Relaxed structures from a DFT study of Bi on Al's site in Al2O3 (R-3c)

They can include metastable forms and reference structures, such as a clean host or a free molecule. Learned potentials proposed many of the starting structures, and made any amorphous part.

A periodic cell (Al31BiO48, charge +2), relaxed in r2SCAN:
80
Lattice="-4.7595 -8.2436 0 -9.5189 0 0 -4.7595 -2.7479 -8.6638" pbc="T T T"
Al -9.547 -8.16 -8.483
Al -7.195 -4.193 -8.482
Al -11.808 -4.138 -8.482
Al -14.275 -8.244 -8.432
O -13.388 -9.614 -7.578
O -8.508 -9.436 -7.613
O -11.161 -8.39 -7.568
O -15.905 -8.331 -7.578
O -13.535 -6.79 -7.579
O -8.783 -6.739 -7.599
O -10.961 -5.51 -7.598
O -6.188 -5.476 -7.57
O -13.43 -4.4 -7.611
O -8.805 -4.239 -7.598
O -6.612 -2.654 -7.614
O -11.199 -2.624 -7.569
Bi -4.759 -2.749 -6.826
Al -11.872 -6.868 -6.742
Al -7.152 -6.852 -6.742
Al -9.526 -2.773 -6.742
Al -9.516 -5.497 -6.261
Al -12.027 -9.559 -6.231
Al -16.54 -9.536 -6.233
Al -14.262 -5.639 -6.232
O -14.965 -9.728 -5.396
O -10.328 -9.71 -5.358
O -12.649 -8.1 -5.397
O -7.872 -8.132 -5.413
O -15.216 -6.908 -5.397
O -10.439 -6.872 -5.425
O -12.619 -5.606 -5.412
O -7.864 -5.61 -5.424
O -5.463 -4.097 -5.36
O -10.247 -4.011 -5.424
O -8.058 -2.755 -5.413
O -12.758 -2.687 -5.36
Al -9.51 -8.203 -4.553
Al -11.864 -4.15 -4.552
Al -7.176 -4.139 -4.552
Al -14.276 -8.245 -4.532
Al -11.899 -6.869 -4.085
Al -7.137 -6.874 -4.084
Al -9.513 -2.748 -4.084
Al -4.756 -2.748 -3.969
O -8.787 -6.977 -3.253
O -11.164 -5.388 -3.253
O -8.599 -4.125 -3.253
O -10.981 -8.243 -3.245
O -6.212 -8.245 -3.236
O -13.548 -6.984 -3.235
O -6.407 -5.392 -3.246
O -3.823 -4.125 -3.249
O -11.161 -2.856 -3.245
O -6.415 -2.87 -3.249
O -8.79 -1.26 -3.236
O -4.032 -1.25 -3.249
Al -9.516 -5.497 -2.42
Al -4.75 -5.503 -2.424
Al -7.146 -1.379 -2.424
Al -2.375 -1.366 -2.424
Al -14.276 -8.245 -1.923
Al -9.517 -8.24 -1.934
Al -11.892 -4.126 -1.934
Al -7.143 -4.125 -1.934
O -7.874 -8.365 -1.105
O -10.233 -6.76 -1.091
O -12.819 -5.487 -1.105
O -8.066 -5.487 -1.091
O -10.251 -4.247 -1.091
O -5.49 -4.228 -1.099
O -7.857 -2.642 -1.105
O -3.111 -2.646 -1.099
O -5.671 -1.376 -1.099
O -12.639 -8.352 -1.039
O -5.485 -6.776 -1.039
O -10.426 -1.366 -1.039
Al -7.182 -6.855 -0.289
Al -11.859 -6.842 -0.289
Al -9.509 -2.797 -0.287
Al -4.758 -2.749 -0.249

A periodic cell (Al31BiO48), relaxed in r2SCAN:
80
Lattice="-4.7595 -8.2436 0 -9.5189 0 0 -4.7595 -2.7479 -8.6638" pbc="T T T"
Al -9.527 -8.151 -8.457
Al -11.812 -4.162 -8.456
Al -7.213 -4.178 -8.458
Al -14.275 -8.246 -8.43
O -13.449 -9.577 -7.556
O -8.394 -9.241 -7.598
O -11.159 -8.391 -7.571
O -15.841 -8.292 -7.556
O -13.534 -6.865 -7.557
O -8.761 -6.705 -7.603
O -10.942 -5.548 -7.602
O -6.188 -5.473 -7.571
O -13.324 -4.598 -7.597
O -8.847 -4.238 -7.602
O -6.834 -2.653 -7.598
O -11.201 -2.626 -7.571
Bi -4.756 -2.747 -7.104
Al -11.886 -6.887 -6.74
Al -7.128 -6.854 -6.741
Al -9.535 -2.75 -6.74
Al -9.517 -5.497 -6.264
Al -11.987 -9.604 -6.227
Al -16.597 -9.548 -6.227
Al -14.245 -5.583 -6.228
O -14.99 -9.726 -5.382
O -12.636 -8.123 -5.381
O -7.856 -8.105 -5.383
O -15.201 -6.886 -5.382
O -10.432 -6.876 -5.421
O -12.606 -5.63 -5.383
O -7.865 -5.6 -5.422
O -10.253 -4.015 -5.422
O -8.087 -2.757 -5.384
O -10.343 -9.697 -5.338
O -5.466 -4.113 -5.338
O -12.74 -2.68 -5.336
Al -9.522 -8.239 -4.573
Al -11.887 -4.12 -4.572
Al -7.138 -4.132 -4.573
Al -14.276 -8.245 -4.545
Al -11.895 -6.866 -4.081
Al -7.142 -6.873 -4.082
Al -9.512 -2.753 -4.082
Al -4.757 -2.749 -4.13
O -8.802 -6.976 -3.258
O -11.155 -5.378 -3.258
O -8.593 -4.138 -3.259
O -3.821 -4.107 -3.259
O -6.401 -2.88 -3.26
O -4.049 -1.26 -3.259
O -10.999 -8.231 -3.216
O -6.211 -8.243 -3.225
O -13.548 -6.987 -3.225
O -6.41 -5.413 -3.217
O -11.141 -2.851 -3.216
O -8.792 -1.261 -3.225
Al -9.517 -5.497 -2.417
Al -4.735 -5.485 -2.427
Al -7.138 -1.401 -2.427
Al -2.398 -1.363 -2.427
Al -7.131 -4.142 -1.95
Al -14.277 -8.245 -1.911
Al -9.536 -8.241 -1.95
Al -11.882 -4.109 -1.95
O -7.896 -8.364 -1.142
O -10.245 -6.755 -1.094
O -12.809 -5.468 -1.143
O -8.063 -5.5 -1.095
O -10.24 -4.237 -1.095
O -5.482 -4.231 -1.099
O -7.846 -2.66 -1.143
O -3.111 -2.637 -1.099
O -5.679 -1.38 -1.098
O -12.652 -8.348 -1.006
O -5.48 -6.786 -1.008
O -10.42 -1.358 -1.009
Al -7.208 -6.88 -0.252
Al -11.868 -6.804 -0.251
Al -9.474 -2.806 -0.251
Al -4.758 -2.749 -0.251

A periodic cell (Al31BiO48, charge -2), relaxed in r2SCAN:
80
Lattice="-4.7595 -8.2436 0 -9.5189 0 0 -4.7595 -2.7479 -8.6638" pbc="T T T"
Al -9.518 -8.144 -8.474
Al -11.8 -4.18 -8.472
Al -7.222 -4.184 -8.469
Al -14.273 -8.252 -8.41
O -8.364 -9.198 -7.597
O -11.148 -8.395 -7.566
O -15.83 -8.294 -7.55
O -8.755 -6.701 -7.592
O -10.936 -5.563 -7.591
O -6.191 -5.477 -7.566
O -13.297 -4.655 -7.606
O -8.855 -4.244 -7.591
O -6.884 -2.658 -7.583
O -11.202 -2.64 -7.564
O -13.455 -9.576 -7.549
O -13.534 -6.881 -7.547
Bi -4.745 -2.757 -7.457
Al -11.898 -6.901 -6.719
Al -7.115 -6.872 -6.719
Al -9.53 -2.74 -6.717
Al -9.516 -5.503 -6.261
Al -16.654 -9.598 -6.192
Al -11.925 -9.636 -6.19
Al -14.254 -5.522 -6.197
O -14.993 -9.727 -5.371
O -12.638 -8.136 -5.37
O -7.858 -8.103 -5.369
O -15.193 -6.894 -5.37
O -10.429 -6.871 -5.413
O -12.596 -5.639 -5.373
O -7.874 -5.611 -5.414
O -10.245 -4.029 -5.415
O -8.096 -2.767 -5.366
O -10.39 -9.636 -5.241
O -5.5 -4.194 -5.244
O -12.657 -2.677 -5.234
Al -11.88 -4.123 -4.552
Al -7.138 -4.145 -4.553
Al -14.274 -8.252 -4.47
Al -9.529 -8.241 -4.549
Al -4.756 -2.756 -4.275
Al -11.903 -6.875 -4.069
Al -7.133 -6.885 -4.069
Al -9.51 -2.749 -4.067
O -3.821 -4.121 -3.25
O -6.404 -2.88 -3.252
O -6.218 -8.25 -3.212
O -10.971 -8.202 -3.202
O -13.542 -6.983 -3.218
O -8.79 -6.97 -3.241
O -11.149 -5.396 -3.246
O -6.45 -5.411 -3.206
O -8.606 -4.144 -3.245
O -11.123 -2.895 -3.199
O -8.785 -1.272 -3.216
O -4.043 -1.259 -3.245
Al -4.756 -5.489 -2.451
Al -9.515 -5.503 -2.399
Al -7.125 -1.388 -2.448
Al -2.386 -1.392 -2.449
Al -7.121 -4.136 -1.951
Al -9.524 -8.259 -1.946
Al -11.897 -4.115 -1.948
Al -14.281 -8.248 -1.639
O -12.477 -8.356 -1.113
O -7.888 -8.368 -1.134
O -10.22 -6.762 -1.077
O -5.571 -6.633 -1.126
O -12.805 -5.477 -1.141
O -8.074 -5.485 -1.078
O -10.251 -4.269 -1.077
O -5.481 -4.201 -1.087
O -7.845 -2.669 -1.145
O -3.139 -2.662 -1.085
O -10.501 -1.52 -1.123
O -5.646 -1.401 -1.085
Al -7.221 -6.87 -0.236
Al -11.845 -6.802 -0.239
Al -9.475 -2.837 -0.246
Al -4.755 -2.755 -0.238

A periodic cell (Al31BiO48, charge -4), relaxed in r2SCAN:
80
Lattice="-4.7595 -8.2436 0 -9.5189 0 0 -4.7595 -2.7479 -8.6638" pbc="T T T"
Al -11.777 -4.166 -8.491
Al -14.333 -8.233 -8.437
Al -9.554 -8.146 -8.425
Al -7.076 -4.134 -8.273
O -11.73 -10.634 -7.557
O -13.574 -9.532 -7.57
O -8.394 -9.108 -7.558
O -15.845 -8.361 -7.557
O -11.194 -8.267 -7.574
O -13.567 -6.914 -7.565
O -8.776 -6.675 -7.583
O -6.251 -5.732 -7.58
O -10.875 -5.522 -7.599
O -13.162 -4.773 -7.617
O -8.797 -4.211 -7.564
Bi -4.868 -2.972 -7.55
O -11.211 -2.655 -7.576
Al -11.945 -6.806 -6.762
Al -7.168 -6.997 -6.728
Al -9.534 -2.705 -6.732
Al -9.508 -5.495 -6.265
Al -16.75 -9.664 -6.233
Al -11.908 -9.561 -6.176
Al -14.341 -5.484 -6.244
O -15.048 -9.739 -5.376
O -12.653 -8.111 -5.372
O -15.211 -6.91 -5.358
O -10.434 -6.858 -5.408
O -12.627 -5.64 -5.375
O -7.892 -5.618 -5.385
O -10.255 -4.033 -5.43
O -8.104 -2.754 -5.38
O -10.366 -9.645 -5.259
O -7.872 -8.119 -5.349
O -12.715 -2.722 -5.251
O -5.52 -4.248 -5.121
Al -11.902 -4.135 -4.563
Al -14.298 -8.256 -4.488
Al -9.538 -8.244 -4.547
Al -7.172 -4.137 -4.539
Al -4.77 -2.773 -4.279
Al -11.921 -6.879 -4.089
Al -7.132 -6.879 -4.074
Al -9.537 -2.74 -4.089
O -11.159 -5.411 -3.264
O -8.624 -4.133 -3.258
O -11.172 -2.937 -3.275
O -8.734 -1.268 -3.326
O -10.963 -8.207 -3.225
O -6.227 -8.24 -3.226
O -13.554 -6.981 -3.211
O -8.794 -6.969 -3.24
O -6.475 -5.421 -3.16
O -3.83 -4.128 -3.224
O -6.41 -2.869 -3.249
O -4.033 -1.263 -3.24
Al -7.135 -1.378 -2.467
Al -9.533 -5.502 -2.409
Al -4.761 -5.49 -2.422
Al -2.365 -1.405 -2.418
Al -11.907 -4.111 -1.955
Al -9.498 -8.255 -1.939
Al -7.114 -4.123 -1.945
Al -14.3 -8.265 -1.648
O -10.351 -1.65 -1.444
O -12.468 -8.361 -1.164
O -7.824 -2.663 -1.173
O -7.851 -8.348 -1.134
O -10.251 -6.767 -1.104
O -5.574 -6.617 -1.098
O -12.809 -5.474 -1.145
O -8.098 -5.466 -1.103
O -10.261 -4.285 -1.112
O -5.467 -4.179 -1.083
O -3.086 -2.637 -1.078
O -5.614 -1.389 -1.083
Al -9.511 -2.798 -0.269
Al -11.903 -6.81 -0.208
Al -7.257 -6.809 -0.24
Al -4.689 -2.725 -0.228

A periodic cell (Al31BiO48, charge -3, atomic moments summing to 0.8 μB), relaxed in r2SCAN:
80
Lattice="-4.7595 -8.2436 0 -9.5189 0 0 -4.7595 -2.7479 -8.6638" pbc="T T T"
Al -9.542 -8.123 -8.472
Al -14.283 -8.28 -8.423
Al -7.209 -4.179 -8.443
Al -11.876 -4.109 -8.43
O -13.446 -9.562 -7.552
O -8.371 -9.085 -7.581
O -11.156 -8.373 -7.573
O -15.825 -8.292 -7.556
O -8.786 -6.669 -7.597
O -10.965 -5.527 -7.586
O -6.227 -5.517 -7.569
O -13.368 -4.785 -7.601
O -8.857 -4.243 -7.586
O -6.915 -2.659 -7.594
O -11.093 -2.59 -7.579
O -13.545 -6.951 -7.548
Bi -4.619 -2.762 -7.488
Al -11.919 -6.893 -6.734
Al -7.144 -6.896 -6.732
Al -9.482 -2.725 -6.722
Al -9.525 -5.491 -6.269
Al -11.871 -9.655 -6.22
Al -16.657 -9.624 -6.209
Al -14.285 -5.531 -6.199
O -14.986 -9.726 -5.367
O -12.621 -8.153 -5.372
O -7.85 -8.107 -5.363
O -15.199 -6.9 -5.367
O -10.425 -6.868 -5.425
O -12.604 -5.645 -5.374
O -7.879 -5.611 -5.413
O -10.24 -4.027 -5.404
O -8.084 -2.766 -5.367
O -10.355 -9.647 -5.253
O -5.5 -4.188 -5.247
O -12.624 -2.666 -5.169
Al -9.522 -8.243 -4.556
Al -7.134 -4.145 -4.556
Al -14.267 -8.259 -4.478
Al -11.876 -4.136 -4.542
Al -4.745 -2.757 -4.286
Al -11.9 -6.885 -4.087
Al -7.128 -6.89 -4.075
Al -9.512 -2.748 -4.074
O -8.785 -6.966 -3.252
O -11.15 -5.401 -3.254
O -6.403 -2.88 -3.254
O -6.214 -8.253 -3.212
O -10.943 -8.206 -3.242
O -13.547 -6.974 -3.245
O -6.45 -5.407 -3.209
O -8.606 -4.143 -3.248
O -3.824 -4.127 -3.244
O -11.113 -2.899 -3.178
O -8.783 -1.279 -3.23
O -4.04 -1.26 -3.238
Al -4.758 -5.496 -2.451
Al -7.116 -1.383 -2.457
Al -9.514 -5.508 -2.404
Al -2.387 -1.388 -2.436
Al -9.528 -8.261 -1.951
Al -11.909 -4.112 -1.945
Al -7.131 -4.127 -1.948
Al -14.256 -8.253 -1.64
O -12.427 -8.312 -1.255
O -12.815 -5.473 -1.151
O -7.865 -2.659 -1.151
O -7.894 -8.366 -1.147
O -10.223 -6.758 -1.094
O -5.572 -6.632 -1.133
O -8.072 -5.495 -1.091
O -10.26 -4.283 -1.091
O -5.493 -4.189 -1.086
O -3.149 -2.656 -1.081
O -10.507 -1.521 -1.112
O -5.665 -1.388 -1.085
Al -9.498 -2.871 -0.25
Al -7.217 -6.885 -0.225
Al -11.867 -6.816 -0.237
Al -4.781 -2.724 -0.231

A periodic cell (Al31BiO48, charge -1, atomic moments summing to 0.8 μB), relaxed in r2SCAN:
80
Lattice="-4.7595 -8.2436 0 -9.5189 0 0 -4.7595 -2.7479 -8.6638" pbc="T T T"
Al -9.518 -8.148 -8.465
Al -11.81 -4.17 -8.465
Al -7.219 -4.173 -8.465
Al -14.275 -8.245 -8.419
O -13.453 -9.572 -7.554
O -8.377 -9.216 -7.593
O -11.154 -8.388 -7.575
O -15.837 -8.291 -7.556
O -13.535 -6.868 -7.555
O -8.759 -6.698 -7.601
O -10.938 -5.554 -7.601
O -6.192 -5.47 -7.575
O -13.309 -4.625 -7.595
O -8.854 -4.239 -7.601
O -6.866 -2.651 -7.59
O -11.203 -2.631 -7.573
Bi -4.761 -2.744 -7.319
Al -11.894 -6.89 -6.732
Al -7.122 -6.861 -6.733
Al -9.532 -2.743 -6.732
Al -9.517 -5.497 -6.265
Al -16.628 -9.571 -6.206
Al -11.951 -9.619 -6.207
Al -14.249 -5.545 -6.208
O -14.991 -9.725 -5.381
O -12.638 -8.127 -5.381
O -7.857 -8.099 -5.375
O -15.199 -6.886 -5.382
O -10.431 -6.87 -5.419
O -12.6 -5.635 -5.376
O -7.87 -5.604 -5.42
O -10.249 -4.02 -5.42
O -8.094 -2.758 -5.374
O -10.375 -9.65 -5.283
O -5.492 -4.165 -5.285
O -12.681 -2.677 -5.28
Al -9.528 -8.238 -4.562
Al -11.884 -4.118 -4.562
Al -7.138 -4.137 -4.563
Al -14.276 -8.245 -4.535
Al -4.756 -2.75 -4.227
Al -11.898 -6.866 -4.079
Al -7.141 -6.875 -4.079
Al -9.511 -2.751 -4.078
O -8.798 -6.97 -3.25
O -11.152 -5.382 -3.251
O -8.6 -4.139 -3.251
O -3.821 -4.11 -3.256
O -6.402 -2.88 -3.256
O -4.048 -1.256 -3.255
O -10.993 -8.21 -3.202
O -6.211 -8.247 -3.227
O -13.55 -6.985 -3.228
O -6.43 -5.417 -3.204
O -11.126 -2.863 -3.201
O -8.788 -1.257 -3.227
Al -9.517 -5.498 -2.405
Al -4.745 -5.481 -2.437
Al -7.129 -1.396 -2.437
Al -2.397 -1.373 -2.437
Al -9.534 -8.245 -1.953
Al -11.888 -4.107 -1.953
Al -7.127 -4.138 -1.953
Al -14.277 -8.244 -1.865
O -7.898 -8.362 -1.142
O -12.59 -8.35 -1.062
O -10.237 -6.756 -1.085
O -5.512 -6.731 -1.066
O -12.806 -5.467 -1.144
O -8.067 -5.492 -1.085
O -10.245 -4.247 -1.085
O -5.48 -4.221 -1.093
O -7.847 -2.664 -1.144
O -3.122 -2.641 -1.092
O -10.45 -1.411 -1.066
O -5.67 -1.386 -1.093
Al -7.215 -6.874 -0.245
Al -11.86 -6.801 -0.245
Al -9.476 -2.816 -0.248
Al -4.757 -2.749 -0.247

A periodic cell (Al31BiO48, charge +1, atomic moments summing to 0.9 μB), relaxed in r2SCAN:
80
Lattice="-4.7595 -8.2436 0 -9.5189 0 0 -4.7595 -2.7479 -8.6638" pbc="T T T"
Al -9.534 -8.156 -8.471
Al -11.811 -4.151 -8.47
Al -7.205 -4.184 -8.471
Al -14.275 -8.244 -8.428
O -13.421 -9.596 -7.567
O -8.438 -9.328 -7.603
O -11.159 -8.389 -7.569
O -15.873 -8.311 -7.567
O -13.534 -6.827 -7.568
O -8.771 -6.721 -7.601
O -10.951 -5.529 -7.6
O -6.19 -5.474 -7.569
O -13.374 -4.512 -7.601
O -8.827 -4.238 -7.6
O -11.199 -2.627 -7.569
O -6.739 -2.647 -7.604
Bi -4.756 -2.747 -6.991
Al -11.879 -6.879 -6.739
Al -7.138 -6.853 -6.738
Al -9.532 -2.761 -6.738
Al -9.517 -5.497 -6.263
Al -12.005 -9.581 -6.226
Al -16.569 -9.544 -6.227
Al -14.254 -5.608 -6.227
O -14.979 -9.726 -5.386
O -10.33 -9.707 -5.353
O -12.644 -8.114 -5.387
O -7.862 -8.117 -5.396
O -15.206 -6.896 -5.387
O -10.435 -6.875 -5.423
O -12.612 -5.622 -5.395
O -7.864 -5.605 -5.423
O -5.465 -4.099 -5.354
O -10.251 -4.013 -5.423
O -8.075 -2.755 -5.395
O -12.754 -2.687 -5.354
Al -9.518 -8.225 -4.565
Al -11.878 -4.132 -4.564
Al -7.154 -4.135 -4.564
Al -14.276 -8.245 -4.534
Al -11.897 -6.867 -4.082
Al -7.14 -6.874 -4.082
Al -9.512 -2.751 -4.082
Al -4.757 -2.749 -4.065
O -8.796 -6.978 -3.256
O -11.16 -5.38 -3.256
O -8.595 -4.133 -3.255
O -3.821 -4.114 -3.258
O -6.406 -2.877 -3.258
O -4.043 -1.255 -3.258
O -10.992 -8.237 -3.228
O -6.213 -8.244 -3.227
O -13.547 -6.984 -3.227
O -6.408 -5.404 -3.229
O -11.15 -2.851 -3.228
O -8.79 -1.261 -3.227
Al -9.517 -5.498 -2.418
Al -4.739 -5.489 -2.428
Al -7.139 -1.395 -2.427
Al -2.393 -1.364 -2.427
Al -14.276 -8.245 -1.915
Al -9.53 -8.24 -1.944
Al -11.885 -4.114 -1.944
Al -7.135 -4.136 -1.944
O -7.889 -8.365 -1.127
O -10.242 -6.756 -1.092
O -12.812 -5.474 -1.128
O -8.064 -5.495 -1.093
O -10.244 -4.241 -1.092
O -5.484 -4.233 -1.097
O -7.85 -2.654 -1.128
O -3.11 -2.639 -1.097
O -5.678 -1.378 -1.096
O -12.647 -8.35 -1.016
O -5.482 -6.783 -1.016
O -10.422 -1.36 -1.016
Al -7.196 -6.868 -0.27
Al -11.865 -6.822 -0.269
Al -9.489 -2.801 -0.268
Al -4.757 -2.749 -0.25

A periodic cell (Al75BiO114, charge +2), relaxed in r2SCAN:
190
Lattice="7.1392 9.6176 4.3319 11.8987 -1.3739 -4.3319 -4.7595 10.9915 -4.3319" pbc="T T T"
O 7.989 7.962 -7.619
O 5.281 9.709 -7.619
O 8.148 11.181 -7.618
Bi 7.139 9.617 -6.824
Al 7.15 6.721 -6.234
Al 4.625 11.056 -6.234
Al 9.642 11.075 -6.234
O 8.788 4.237 -5.417
O 6.204 5.452 -5.401
O 10.975 5.505 -5.423
O 4.033 6.754 -5.421
O 8.793 6.758 -5.414
O 6.431 8.267 -5.353
O 1.66 8.351 -5.423
O 11.172 8.359 -5.421
O 3.837 9.614 -5.415
O 8.662 9.678 -5.352
O 1.656 10.88 -5.417
O 6.325 10.906 -5.352
O 11.214 10.89 -5.401
O 4 12.51 -5.401
O 8.788 12.479 -5.414
O 6.213 13.739 -5.421
O 10.974 13.735 -5.417
O 8.782 14.995 -5.423
Al 7.143 4.098 -4.555
Al 11.904 4.155 -4.583
Al 0.026 8.222 -4.583
Al 2.358 12.374 -4.555
Al 11.917 12.38 -4.555
Al 9.487 16.475 -4.583
Al 4.712 8.225 -4.538
Al 9.559 8.211 -4.538
Al 7.148 12.416 -4.538
Al 11.859 1.472 -4.154
Al -2.275 9.602 -4.154
Al 11.833 17.778 -4.154
Al 4.755 5.481 -4.083
Al 9.515 5.484 -4.089
Al 2.372 9.626 -4.089
Al 11.913 9.621 -4.083
Al 4.749 13.75 -4.083
Al 9.53 13.741 -4.089
Al 7.139 9.617 -3.943
O 12.625 2.882 -3.261
O 10.441 4.118 -3.258
O 3.109 5.387 -3.252
O 7.866 5.381 -3.251
O 12.625 5.39 -3.258
O 0.736 6.98 -3.258
O 5.486 6.979 -3.25
O -1.437 8.235 -3.261
O 12.818 8.242 -3.252
O 0.726 9.508 -3.258
O 10.25 9.505 -3.25
O 3.107 11.106 -3.251
O 5.681 12.368 -3.25
O 10.444 12.365 -3.251
O 5.491 15.223 -3.252
O 10.251 15.226 -3.258
O 8.057 16.481 -3.258
O 10.23 17.735 -3.261
O 8.028 0.011 -3.248
O 10.245 1.234 -3.234
O 7.869 2.853 -3.249
O 5.684 4.117 -3.242
O 10.247 6.974 -3.248
O 3.296 8.248 -3.248
O 8.07 8.236 -3.235
O 5.478 9.502 -3.235
O -1.674 11.119 -3.234
O 7.87 11.114 -3.235
O 12.631 11.107 -3.243
O 0.916 12.367 -3.249
O 3.104 13.628 -3.243
O 7.875 13.63 -3.248
O 12.633 13.632 -3.249
O -1.625 13.651 -3.248
O 15.015 15.19 -3.248
O 12.847 16.498 -3.234
Al 4.758 2.753 -2.411
Al 9.516 2.767 -2.403
Al 14.274 2.779 -2.415
Al -2.351 6.858 -2.415
Al 2.379 6.87 -2.409
Al 7.136 6.854 -2.394
Al 11.899 6.868 -2.409
Al 0.018 10.984 -2.403
Al 4.748 11.001 -2.394
Al 9.534 10.996 -2.394
Al 14.275 10.987 -2.411
Al 2.385 15.112 -2.411
Al 7.14 15.114 -2.409
Al 11.884 15.101 -2.403
Al 9.494 19.215 -2.415
Al 4.772 0.003 -1.942
Al 2.385 4.136 -1.939
Al 7.137 4.121 -1.918
Al 11.891 4.129 -1.933
Al 0.011 8.246 -1.933
Al 4.756 8.241 -1.905
Al 9.523 8.241 -1.905
Al 14.263 8.241 -1.939
Al 2.38 12.368 -1.918
Al 7.139 12.37 -1.905
Al 11.9 12.363 -1.918
Al 16.649 12.374 -1.942
Al -0.004 16.475 -1.942
Al 4.769 16.475 -1.939
Al 9.516 16.476 -1.933
O 4.047 1.485 -1.09
O 1.454 2.764 -1.106
O 6.214 2.751 -1.08
O -0.737 4.028 -1.095
O 4.029 4.012 -1.085
O 8.79 4.016 -1.085
O 1.65 5.613 -1.091
O 6.408 5.608 -1.082
O 11.166 5.607 -1.091
O 15.918 5.591 -1.095
O 3.837 6.869 -1.085
O 8.595 6.871 -1.08
O 13.351 6.865 -1.091
O 1.652 8.135 -1.091
O 6.412 8.134 -1.082
O 11.17 8.132 -1.085
O 15.917 8.12 -1.106
O 4.033 9.73 -1.079
O 8.788 9.729 -1.082
O 13.549 9.727 -1.085
O 1.463 10.988 -1.085
O 6.219 10.989 -1.082
O 10.977 10.989 -1.082
O 15.728 11.005 -1.09
O 13.548 12.249 -1.08
O 4.033 12.255 -1.082
O 8.79 12.252 -1.079
O 11.165 13.847 -1.085
O 1.656 13.851 -1.08
O 6.41 13.851 -1.085
O 3.839 15.114 -1.085
O 8.599 15.11 -1.091
O 1.643 16.361 -1.09
O 6.416 16.373 -1.091
O 4.047 17.967 -1.106
O 6.237 19.233 -1.095
Al 2.422 1.409 -0.293
Al 16.606 9.636 -0.293
Al 2.389 17.806 -0.293
Al 4.758 5.498 -0.248
Al 9.519 5.497 -0.246
Al 2.381 9.616 -0.246
Al 7.139 9.617 -0.241
Al 11.898 9.614 -0.248
Al 4.763 13.74 -0.248
Al 9.518 13.739 -0.246
Al 4.781 2.766 0.235
Al 2.378 6.873 0.232
Al 7.141 6.865 0.242
Al 11.896 6.866 0.232
Al 4.755 10.992 0.242
Al 9.521 10.995 0.242
Al 14.252 11 0.235
Al 2.385 15.085 0.235
Al 7.144 15.113 0.232
O 5.494 4.241 1.081
O 3.303 5.504 1.076
O 8.063 5.495 1.083
O 5.493 6.764 1.088
O 10.252 6.754 1.072
O 3.103 8.353 1.072
O 7.865 8.356 1.091
O 12.62 8.352 1.076
O 5.684 9.62 1.091
O 10.434 9.618 1.088
O 3.107 10.879 1.082
O 7.869 10.876 1.091
O 12.618 10.88 1.081
O 5.491 12.47 1.088
O 10.248 12.478 1.083
O 3.306 13.73 1.081
O 8.063 13.745 1.072
O 5.495 14.996 1.076
Al 4.747 8.247 1.894
Al 9.522 8.231 1.894
Al 7.148 12.374 1.894
Al 7.139 9.617 2.393
O 6.229 8.249 3.29
O 8.779 9.513 3.29
O 6.41 11.09 3.29
